Relaxed structures: Nb3S4

In Nb3S4, one Nb atom in 12 (site 1 of 2) was replaced by Zr, Mo or Sb. All runs used one cell of 28 atoms, in which the atoms and the lattice relaxed.

Nb3S4 (P-3m1), relaxed in BEEF-vdW (VASP):
{"group": "P-3m1", "cell": {"a": 3.304, "c": 13.215}, "sites": [["Nb", "1a", 0, 0, 0], ["Nb", "2c", 0, 0, 0.2522], ["S", "2d", "1/3", "2/3", 0.1274], ["S", "2d", "1/3", "2/3", 0.3718]]}

Nb3S4 (P-3m1), relaxed in HSE06+D3(BJ) (our DFT code):
{"group": "P-3m1", "cell": {"a": 3.226, "c": 12.355}, "sites": [["Nb", "1a", 0, 0, 0], ["Nb", "2c", 0, 0, 0.265], ["S", "2d", "1/3", "2/3", 0.6086], ["S", "2d", "1/3", "2/3", 0.8664]]}

Zr substituting for Nb (site 1 of 2) in Nb3S4 (P-3m1), 1 in 12, relaxed in r2SCAN+D3(BJ) (our DFT code):
{"group": "P-3m1", "cell": {"a": 6.588, "c": 12.713}, "sites": [["Nb", "2c", 0, 0, 0.2623], ["Nb", "3e", 0, 0.5, 0], ["Nb", "6i", 0.0014, 0.5007, 0.2629], ["S", "2d", "1/3", "2/3", 0.615], ["S", "2d", "1/3", "2/3", 0.8675], ["S", "6i", 0.1666, 0.3331, 0.3855], ["S", "6i", 0.1683, 0.3366, 0.1336], ["Zr", "1a", 0, 0, 0]]}

Zr substituting for Nb (site 1 of 2) in Nb3S4 (P-3m1), 1 in 12, relaxed in rVV10 (our DFT code):
{"group": "P-3m1", "cell": {"a": 6.681, "c": 12.879}, "sites": [["Nb", "2c", 0, 0, 0.2637], ["Nb", "3e", 0, 0.5, 0], ["Nb", "6i", 0.0013, 0.5006, 0.2642], ["S", "2d", "1/3", "2/3", 0.6138], ["S", "2d", "1/3", "2/3", 0.8668], ["S", "6i", 0.1666, 0.3331, 0.3868], ["S", "6i", 0.1682, 0.3363, 0.1343], ["Zr", "1a", 0, 0, 0]]}

Zr substituting for Nb (site 1 of 2) in Nb3S4 (P-3m1), 1 in 12, relaxed in BEEF-vdW (VASP):
{"group": "P-3m1", "cell": {"a": 6.625, "c": 13.253}, "sites": [["Nb", "2c", 0, 0, 0.2536], ["Nb", "3e", 0, 0.5, 0], ["Nb", "6i", 0.0012, 0.5006, 0.254], ["S", "2d", "1/3", "2/3", 0.6277], ["S", "2d", "1/3", "2/3", 0.8717], ["S", "6i", 0.1666, 0.3332, 0.3728], ["S", "6i", 0.1683, 0.3365, 0.1295], ["Zr", "1a", 0, 0, 0]]}

Zr substituting for Nb (site 1 of 2) in Nb3S4 (P-3m1), 1 in 12, relaxed in HSE06+D3(BJ) (our DFT code):
{"group": "P-3m1", "cell": {"a": 6.47, "c": 12.393}, "sites": [["Nb", "2c", 0, 0, 0.2658], ["Nb", "3e", 0, 0.5, 0], ["Nb", "6i", 0.0016, 0.5008, 0.2666], ["S", "2d", "1/3", "2/3", 0.6083], ["S", "2d", "1/3", "2/3", 0.8654], ["S", "6i", 0.1665, 0.333, 0.3922], ["S", "6i", 0.1683, 0.3366, 0.1356], ["Zr", "1a", 0, 0, 0]]}

Mo substituting for Nb (site 1 of 2) in Nb3S4 (P-3m1), 1 in 12, relaxed in r2SCAN+D3(BJ) (our DFT code):
{"group": "P-3m1", "cell": {"a": 6.571, "c": 12.606}, "sites": [["Mo", "1a", 0, 0, 0], ["Nb", "2c", 0, 0, 0.2604], ["Nb", "3e", 0, 0.5, 0], ["Nb", "6i", 0.0001, 0.5, 0.7398], ["S", "2d", "1/3", "2/3", 0.6154], ["S", "2d", "1/3", "2/3", 0.8691], ["S", "6i", 0.1657, 0.3314, 0.1304], ["S", "6i", 0.1667, 0.3333, 0.3842]]}

Mo substituting for Nb (site 1 of 2) in Nb3S4 (P-3m1), 1 in 12, relaxed in rVV10 (our DFT code):
{"group": "P-3m1", "cell": {"a": 6.667, "c": 12.77}, "sites": [["Mo", "1a", 0, 0, 0], ["Nb", "2c", 0, 0, 0.2618], ["Nb", "3e", 0, 0.5, 0], ["Nb", "6i", 0, 0.5, 0.7384], ["S", "2d", "1/3", "2/3", 0.614], ["S", "2d", "1/3", "2/3", 0.8683], ["S", "6i", 0.1659, 0.3317, 0.1314], ["S", "6i", 0.1667, 0.3333, 0.3856]]}

Mo substituting for Nb (site 1 of 2) in Nb3S4 (P-3m1), 1 in 12, relaxed in BEEF-vdW (VASP):
{"group": "P-3m1", "cell": {"a": 6.607, "c": 13.167}, "sites": [["Mo", "1a", 0, 0, 0], ["Nb", "2c", 0, 0, 0.2513], ["Nb", "3e", 0, 0.5, 0], ["Nb", "6i", 0.0001, 0.5, 0.7488], ["S", "2d", "1/3", "2/3", 0.6285], ["S", "2d", "1/3", "2/3", 0.8733], ["S", "6i", 0.1659, 0.3318, 0.1264], ["S", "6i", 0.1666, 0.3333, 0.3711]]}

Mo substituting for Nb (site 1 of 2) in Nb3S4 (P-3m1), 1 in 12, relaxed in HSE06+D3(BJ) (our DFT code):
{"group": "P-3m1", "cell": {"a": 6.452, "c": 12.297}, "sites": [["Mo", "1a", 0, 0, 0], ["Nb", "2c", 0, 0, 0.264], ["Nb", "3e", 0, 0.5, 0], ["Nb", "6i", 0.0001, 0.5001, 0.7363], ["S", "2d", "1/3", "2/3", 0.6088], ["S", "2d", "1/3", "2/3", 0.8671], ["S", "6i", 0.1656, 0.3313, 0.1323], ["S", "6i", 0.1666, 0.3333, 0.3908]]}

Sb substituting for Nb (site 1 of 2) in Nb3S4 (P-3m1), 1 in 12, relaxed in r2SCAN+D3(BJ) (our DFT code):
{"group": "P-3m1", "cell": {"a": 6.625, "c": 12.819}, "sites": [["Nb", "2c", 0, 0, 0.2628], ["Nb", "3e", 0, 0.5, 0], ["Nb", "6i", 0.0029, 0.5014, 0.2668], ["S", "2d", "1/3", "2/3", 0.614], ["S", "2d", "1/3", "2/3", 0.8669], ["S", "6i", 0.166, 0.3321, 0.3871], ["S", "6i", 0.1735, 0.347, 0.1423], ["Sb", "1a", 0, 0, 0]]}

Sb substituting for Nb (site 1 of 2) in Nb3S4 (P-3m1), 1 in 12, relaxed in rVV10 (our DFT code):
{"group": "P-3m1", "cell": {"a": 6.729, "c": 12.986}, "sites": [["Nb", "2c", 0, 0, 0.2643], ["Nb", "3e", 0, 0.5, 0], ["Nb", "6i", 0.0029, 0.5015, 0.2684], ["S", "2d", "1/3", "2/3", 0.6127], ["S", "2d", "1/3", "2/3", 0.866], ["S", "6i", 0.166, 0.332, 0.3885], ["S", "6i", 0.1739, 0.3477, 0.1439], ["Sb", "1a", 0, 0, 0]]}

Sb substituting for Nb (site 1 of 2) in Nb3S4 (P-3m1), 1 in 12, relaxed in BEEF-vdW (VASP):
{"group": "P-3m1", "cell": {"a": 6.67, "c": 13.349}, "sites": [["Nb", "2c", 0, 0, 0.2543], ["Nb", "3e", 0, 0.5, 0], ["Nb", "6i", 0.0028, 0.5014, 0.2581], ["S", "2d", "1/3", "2/3", 0.6263], ["S", "2d", "1/3", "2/3", 0.8707], ["S", "6i", 0.166, 0.332, 0.3746], ["S", "6i", 0.1736, 0.3473, 0.1382], ["Sb", "1a", 0, 0, 0]]}

Sb substituting for Nb (site 1 of 2) in Nb3S4 (P-3m1), 1 in 12, relaxed in HSE06+D3(BJ) (our DFT code):
{"group": "P-3m1", "cell": {"a": 6.509, "c": 12.49}, "sites": [["Nb", "2c", 0, 0, 0.2655], ["Nb", "3e", 0, 0.5, 0], ["Nb", "6i", 0.0031, 0.5015, 0.2701], ["S", "2d", "1/3", "2/3", 0.6074], ["S", "2d", "1/3", "2/3", 0.8645], ["S", "6i", 0.1659, 0.3317, 0.3932], ["S", "6i", 0.1735, 0.3469, 0.1432], ["Sb", "1a", 0, 0, 0]]}
